Crystal record: C12H4F4Cl2O2 (P-1)

C12H4F4Cl2O2 was derived from C12H4F4I2O2 (P-1) by replacing I by Cl.

The geometry is from r2SCAN+D3(BJ) (our DFT code, 620 eV cutoff) under symmetry constraints. Single-point runs followed with the hybrid HSE06+D3(BJ) (VASP).

Computing times, on virtual CPUs of a shared AMD EPYC server
Method | k-points | One run
r2SCAN+D3(BJ) (our DFT code) | 4×4×3 | 2 min on 1 CPU
r2SCAN+D4 (VASP) | 4×4×3 | not given
HISS (our DFT code) | 2×2×1 | 2.2 min on 1 CPU
HSE06+D3(BJ) (VASP) | 3×3×2 | not given
One run is the wall time to compute the 24-atom cell from scratch, at fixed geometry with those k-points, plus any analysis of its bands, orbitals and charges, which differs between methods. Semilocal runs correct the energies, forces and stresses of HSE06+D3(BJ) (VASP) for a coarse k-mesh, and a single run's time leaves them out.

The formation energy's elemental references include diamond-cubic C. The HSE06+D3(BJ) k-mesh is coarse, which can put its gap about 0.05 eV off.

data_C12H4F4Cl2O2
_symmetry_space_group_name_H-M 'P-1'
_symmetry_Int_Tables_number 2
_cell_length_a 5.649
_cell_length_b 5.708
_cell_length_c 9.395
_cell_angle_alpha 97.08
_cell_angle_beta 96.75
_cell_angle_gamma 96.15
loop_
_atom_site_label
_atom_site_fract_x
_atom_site_fract_y
_atom_site_fract_z
H1 0.3367 0.8258 0.004
H2 0.0072 0.8924 0.1548
C1 0.5499 0.2949 0.4159
C2 0.3432 0.3976 0.3794
C3 0.2942 0.6001 0.4621
C4 0.8111 0.5382 0.0855
C5 0.1875 0.6908 0.0056
C6 0.011 0.7264 0.086
O1 0.6479 0.5716 0.158
F1 0.1884 0.3016 0.2637
F2 0.0951 0.6946 0.4224
Cl1 0.6075 0.0417 0.3158

At 0 K, rVV10 in our DFT code finds no imaginary vibration at the zone centre.

Property | Method and value
Band gap (eV) | r2SCAN+D3(BJ) gives 1.36, HSE06+D3(BJ) gives 2.33
Formation energy (eV/atom) | r2SCAN+D3(BJ) gives −0.462
Volume per atom (Å³) | r2SCAN+D3(BJ) gives 12.34
Bulk modulus (GPa) | r2SCAN+D3(BJ) gives 11

In r2SCAN+D3(BJ) the gap is indirect; the valence edge is mainly C p and Cl p; the conduction edge is mainly C p and O p. Local-orbital LDA in the program CP2K disagrees on the volume per atom, giving 11.32 Å³.